Relaxed structures: LiRuS3

In LiRuS3, every Li atom was replaced by Na or K. Each began in the structure of LiRuS3, and the atoms and the lattice relaxed within its symmetry.

LiRuS3 (R-3), relaxed in rVV10 (VASP):
{"group": "R-3", "cell": {"a": 6.314, "c": 15.383}, "sites": [["Li", "6c", 0, 0, 0.1344], ["Ru", "6c", 0, 0, 0.3305], ["S", "18f", 0.0033, 0.3804, 0.0848]]}

NaRuS3 (R-3), relaxed in PBEsol (GPAW):
{"group": "R-3", "cell": {"a": 6.22, "c": 18.147}, "sites": [["Na", "6c", 0, 0, 0.1175], ["Ru", "6c", 0, 0, 0.336], ["S", "18f", 0.006, 0.5349, 0.921]]}

KRuS3 (R-3m), relaxed in PBEsol (GPAW):
{"group": "R-3m", "cell": {"a": 6.288, "c": 19.393}, "sites": [["K", "6c", 0, 0, 0.1121], ["Ru", "6c", 0, 0, 0.3344], ["S", "18h", 0.0024, 0.5012, 0.9261]]}

KRuS3 (R-3m), relaxed in rVV10 (VASP):
{"group": "R-3m", "cell": {"a": 6.413, "c": 19.142}, "sites": [["K", "6c", 0, 0, 0.1102], ["Ru", "6c", 0, 0, 0.3343], ["S", "18h", 0.0018, 0.5009, 0.9234]]}
